Relaxed structures: Li2NbBiO6

In Li2NbBiO6, every Bi atom was replaced by V, As or Sb. Each began in the structure of Li2NbBiO6, and the atoms and the lattice relaxed within its symmetry.

Li2NbBiO6 (R3), relaxed in PBE (SIESTA):
{"group": "R3", "cell": {"a": 5.446, "c": 14.589}, "sites": [["Bi", "3a", 0, 0, 0.1409], ["Li", "3a", 0, 0, 0.3599], ["Li", "3a", 0, 0, 0.6451], ["Nb", "3a", 0, 0, 0.8571], ["O", "9b", 0.0002, 0.2809, 0.7528], ["O", "9b", 0.0464, 0.7073, 0.9129]]}

Li2NbVO6 (R3), relaxed in PBEsol (Quantum ESPRESSO):
{"group": "R3", "cell": {"a": 5.038, "c": 14.051}, "sites": [["Li", "3a", 0, 0, 0.3504], ["Li", "3a", 0, 0, 0.6386], ["Nb", "3a", 0, 0, 0.8593], ["O", "9b", 0.0415, 0.6824, 0.9117], ["O", "9b", 0.0469, 0.3361, 0.7574], ["V", "3a", 0, 0, 0.1441]]}

Li2NbAsO6 (R3), relaxed in PBE (SIESTA):
{"group": "R3", "cell": {"a": 5.133, "c": 14.275}, "sites": [["As", "3a", 0, 0, 0.8495], ["Li", "3a", 0, 0, 0.3595], ["Li", "3a", 0, 0, 0.6362], ["Nb", "3a", 0, 0, 0.1459], ["O", "9b", 0.0147, 0.7133, 0.7587], ["O", "9b", 0.0523, 0.3373, 0.911]]}

Li2NbVO6 (R3), held on the lattice of Li2NbBiO6, relaxed in PBEsol (Quantum ESPRESSO):
{"group": "R3", "cell": {"a": 5.348, "c": 14.299}, "sites": [["Li", "3a", 0, 0, 0.3741], ["Li", "3a", 0, 0, 0.655], ["Nb", "3a", 0, 0, 0.14], ["O", "9b", 0.012, 0.4003, 0.5712], ["O", "9b", 0.013, 0.6291, 0.4208], ["V", "3a", 0, 0, 0.855]]}
